Crystal record: Sc4GeS3 (I4/mmm)

The starting structure is a calculated one from the Alexandria database (agm002237318).

Method
The geometry is from r2SCAN (our DFT code, 500 eV cutoff) under symmetry constraints. Values from PBEsol (our DFT code) follow a separate relaxation.

Computing times, on virtual CPUs of a shared AMD EPYC server
Method | k-points | One run
r2SCAN (our DFT code) | 10×10×10 | 75 s on 1 CPU
PBEsol (our DFT code) | 10×10×10 | 35 s on 1 CPU
rSCAN (GPAW) | 10×10×10 | not given
r2SCAN-L (VASP) | 10×10×10 | not given
HSE06 (our DFT code) | 8×8×8 | 82 s on 8 CPUs
HSE12s+SOC (our DFT code) | 8×8×8 | 4.1 min on 16 CPUs
One run is the wall time to compute the 8-atom cell from scratch, at fixed geometry with those k-points, plus any analysis of its bands, orbitals and charges, which differs between methods.

The formation energy's elemental references include the S8 molecule. The resistivity is only the part that phonons cause in a perfect, ordered crystal, by the Boltzmann equation with harmonic phonons and no thermal expansion. In tests, half of 74 compounds measured 1.1 to 2 times r2SCAN's value, or 1.2 to 2.1 times PBEsol's, in part from their defects. A quarter measured more, carbides often several times as much, and a few about a third less than was computed. The mean over directions is the inverse of the mean conductivity, and is near a polycrystal's value.

Structure
data_Sc4GeS3
_symmetry_space_group_name_H-M 'I4/mmm'
_symmetry_Int_Tables_number 139
_cell_length_a 5.291
_cell_length_b 5.291
_cell_length_c 10.599
_cell_angle_alpha 90
_cell_angle_beta 90
_cell_angle_gamma 90
loop_
_atom_site_label
_atom_site_fract_x
_atom_site_fract_y
_atom_site_fract_z
S1 0 0 0.5
S2 0 0.5 0.25
Sc1 0 0.5 0
Sc2 0 0 0.2486
Ge1 0 0 0

Properties
Method | Formation energy (eV/atom) | Volume per atom (Å³) | Resistivity from phonons at 300 K (mean over directions), in μΩ cm | Bulk modulus (GPa)
r2SCAN | −1.890 | 18.54 | 21.8 | n/a
PBEsol | −1.760 | 17.86 | 21.5 | 101

It has no band gap in r2SCAN, and the states at the Fermi level are mainly Sc d. It has none in HSE06 or HSE12s+SOC either.

Stability
At 0 K, r2SCAN finds no imaginary vibration in a supercell of 64 atoms.